Trigonal HgCu2S2Te from first principles

HgCu2S2Te was built from HgZn2S2Te (P3m1; itself made from ZnS by substitution) by replacing Zn by Cu.

Method
Structure relaxed by r2SCAN in a DFT program. Relaxed separately: the hybrid HSE06, PBEsol and the machine-learned potential PET-MAD-S 1.6.

Computing times, on virtual CPUs of a shared Intel Xeon server
Method | k-points | One run
r2SCAN | 10×10×2 | 3.5 min on 2 CPUs
PBEsol | 10×10×2 | 2.5 min on 1 CPU
HSE06 | 10×10×2 | 3.2 min on 12 CPUs
PET-MAD-S 1.6 | n/a | under 1 s on 1 CPU
One run is the wall time to compute the 12-atom cell from scratch, at fixed geometry with those k-points, plus any analysis of its bands, orbitals and charges, which differs between methods.

The formation energy's elemental references include the S8 molecule. HSE06 tends to make a metal's bands too wide and its moments too large, so a GGA is often nearer to measurement. The density of states is a broadened average over interpolated bands, and can be 20% or more from the value at the Fermi level itself.

Properties
Formation energy (eV/atom): r2SCAN gives −0.143, HSE06 gives −0.068, PBEsol gives −0.097, PET-MAD-S 1.6 gives −0.152
Volume per atom (Å³): r2SCAN gives 22.06, HSE06 gives 22.32, PBEsol gives 21.35, PET-MAD-S 1.6 gives 22.14
Density of states within 0.4 eV of E_F (states/eV per atom): r2SCAN gives 0.63, HSE06 gives 0.49, PBEsol gives 0.60

It has no band gap in r2SCAN, and the states at the Fermi level are mainly S p, Cu d and Te p. It has none in HSE06 either.

Stability
At 0 K, PET-MAD-S 1.6 finds a vibration that is very soft or unstable.

Structure
data_HgCu2S2Te
_symmetry_space_group_name_H-M 'P3m1'
_symmetry_Int_Tables_number 156
_cell_length_a 3.87
_cell_length_b 3.87
_cell_length_c 20.411
_cell_angle_alpha 90
_cell_angle_beta 90
_cell_angle_gamma 120
loop_
_atom_site_label
_atom_site_fract_x
_atom_site_fract_y
_atom_site_fract_z
S1 0.6667 0.3333 0.7997
S2 0.3333 0.6667 0.2579
S3 0 0 0.659
S4 0 0 0.1144
Cu1 0.3333 0.6667 0.8224
Cu2 0.6667 0.3333 0.6886
Cu3 0.3333 0.6667 0.1459
Cu4 0 0 0.0071
Te1 0.3333 0.6667 0.9485
Te2 0.6667 0.3333 0.4522
Hg1 0.6667 0.3333 0.3135
Hg2 0 0 0.5408